Cr4N (Cmmm)

This crystal was derived from Ti4N (Cmmm) by replacing Ti by Cr.

r2SCAN: meta-GGA DFT (our DFT code), gave the structure
HSE06: hybrid DFT (our DFT code), relaxed for itself
PBEsol: plane-wave DFT (our DFT code), relaxed for itself
RPA@r2SCAN: random-phase approximation (VASP), at the r2SCAN geometry

Computing times, on virtual CPUs of a shared AMD EPYC server
Method | k-points | One run
r2SCAN (our DFT code) | 7×7×11 | 32 s on 1 CPU
PBEsol (our DFT code) | 7×7×11 | 20 s on 1 CPU
TPSS (VASP) | 7×7×11 | not given
SCAN+rVV10 (VASP) | 7×7×11 | not given
HISS (our DFT code) | 6×6×9 | 42 s on 2 CPUs
HSE06 (our DFT code) | 6×6×9 | 37 s on 2 CPUs
RPA@r2SCAN (VASP) | n/a | not given
PBEsol+DMFT (w2dynamics) | 16×10×10 | not given
One run is the wall time to compute the 5-atom cell from scratch, at fixed geometry with those k-points, plus any analysis of its bands, orbitals and charges, which differs between methods. The RPA's time for a cell covers about twenty starts of its program, on the primitive cell and several k-meshes, which count as one run. DMFT's k-points and times are for primitive cells, which can have fewer atoms, and one run covers its bands and all the iterations of its loop.

The cell's proportions changed by 26% as it relaxed. The properties listed below are for a state with no moment on Cr. The RPA's numerical error is about 5 meV per atom in a crystal with a clear gap and 15 in one without, or at times three times that, so it doesn't resolve smaller differences. Its formation energies count from magnetic elements whose own energies can be 0.1 to 0.2 eV per atom off. HSE06 tends to make a metal's bands too wide and its moments too large, so a GGA is often nearer to measurement. The density of states is a broadened average over interpolated bands, and can be 20% or more from the value at the Fermi level itself.

data_Cr4N
_symmetry_space_group_name_H-M 'Cmmm'
_symmetry_Int_Tables_number 65
_cell_length_a 5.532
_cell_length_b 6.84
_cell_length_c 2.725
_cell_angle_alpha 90
_cell_angle_beta 90
_cell_angle_gamma 90
loop_
_atom_site_label
_atom_site_fract_x
_atom_site_fract_y
_atom_site_fract_z
N1 0 0.5 0.5
Cr1 0.2527 0 0
Cr2 0 0.2199 0.5

Formation energy (eV/atom): r2SCAN gives 0.088, HSE06 gives 0.803, PBEsol gives −0.193, RPA@r2SCAN gives −0.127
Volume per atom (Å³): r2SCAN gives 10.31, HSE06 gives 10.17, PBEsol gives 10.17
Density of states at E_F (states/eV per atom): r2SCAN gives 1.08, HSE06 gives 0.67, PBEsol gives 1.05
Highest phonon at Γ (cm⁻¹): r2SCAN gives 623, PBEsol gives 659

It has no band gap in r2SCAN, and the states at the Fermi level are mainly Cr d. It has none in HISS or HSE06 either. Dynamical mean-field theory (PBEsol+DMFT in w2dynamics; U = 5.7 eV and J = 0.7 eV on Cr d; a static U of 6 eV on N p) describes the paramagnet at 600 K. Such results depend on U and J, and some true Mott insulators stay metals. The paramagnet is a Fermi liquid. It has a mass enhancement of 1.5 and no large unscreened d moment.

At 0 K, r2SCAN finds it unstable, with imaginary vibration at the zone centre (down to 88i cm⁻¹). In r2SCAN it is unstable against its elements.